Crystal record: Mg5RhAg (P4/mmm)

The starting structure is a calculated one from the Alexandria database (agm005803378).

The geometry is from r2SCAN (our DFT code, 500 eV cutoff) under symmetry constraints. Values from the hybrid HSE06 (our DFT code), PBEsol (our DFT code) and the machine-learned potential PET-OMAD-S follow a separate relaxation.

Computing times, on virtual CPUs of a shared AMD EPYC server
Method | k-points | One run
r2SCAN (our DFT code) | 9×9×6 | 46 s on 1 CPU
r2SCAN (VASP) | 9×9×6 | not given
PBEsol (our DFT code) | 9×9×6 | 27 s on 1 CPU
r2SCAN+SOC (our DFT code) | 9×9×6 | 56 s on 2 CPUs
TM (VASP) | 9×9×6 | not given
HSE12s (our DFT code) | 7×7×5 | 53 s on 4 CPUs
HSE06 (our DFT code) | 7×7×5 | 45 s on 4 CPUs
PET-OMAD-S | n/a | under 1 s on 1 CPU
PBEsol+DMFT (w2dynamics) | 8×8×6 | not given
One run is the wall time to compute the 7-atom cell from scratch, at fixed geometry with those k-points, plus any analysis of its bands, orbitals and charges, which differs between methods. DMFT's k-points and times are for primitive cells, which can have fewer atoms, and one run covers its bands and all the iterations of its loop.

HSE06 tends to make a metal's bands too wide and its moments too large, so a GGA is often nearer to measurement. The density of states is a broadened average over interpolated bands, and can be 20% or more from the value at the Fermi level itself.

Tetragonal, P4/mmm (No. 123), with a = 4.568 Å, c = 6.589 Å
Mg 1a (0, 0, 0), 4i (0, 1/2, 0.286)
Rh 1b (0, 0, 1/2)
Ag 1c (1/2, 1/2, 0)

Formation energy (eV/atom): r2SCAN gives −0.205, HSE06 gives −0.251, PBEsol gives −0.189, PET-OMAD-S gives −0.196
Volume per atom (Å³): r2SCAN gives 19.64, HSE06 gives 19.84, PBEsol gives 19.43, PET-OMAD-S gives 19.41
Bulk modulus (GPa): r2SCAN gives 60, HSE06 gives 57, PBEsol gives 60, PET-OMAD-S gives 56
Density of states at E_F (states/eV per atom): r2SCAN gives 0.39, HSE06 gives 0.33, PBEsol gives 0.43
Shear modulus (GPa): r2SCAN gives 25, HSE06 gives 22, PBEsol gives 25, PET-OMAD-S gives 27
Debye temperature from elasticity (K): r2SCAN gives 310, HSE06 gives 289, PBEsol gives 310, PET-OMAD-S gives 318
Highest phonon at Γ (cm⁻¹): HSE06 gives 300, PBEsol gives 302, PET-OMAD-S gives 300

It has no band gap in r2SCAN. It has none in HSE12s or HSE06 either. Dynamical mean-field theory (PBEsol+DMFT in w2dynamics; U = 4.5 eV and J = 0.67 eV on Rh d) describes the paramagnet at 600 K. Such results depend on U and J. The paramagnet is a Fermi liquid. It has a mass enhancement of 1.0 and no large unscreened d moment.

At 0 K, PBEsol finds no imaginary vibration at the zone centre, though PET-OMAD-S finds it unstable, with imaginary vibration in a supercell of 56 atoms (down to 29i cm⁻¹).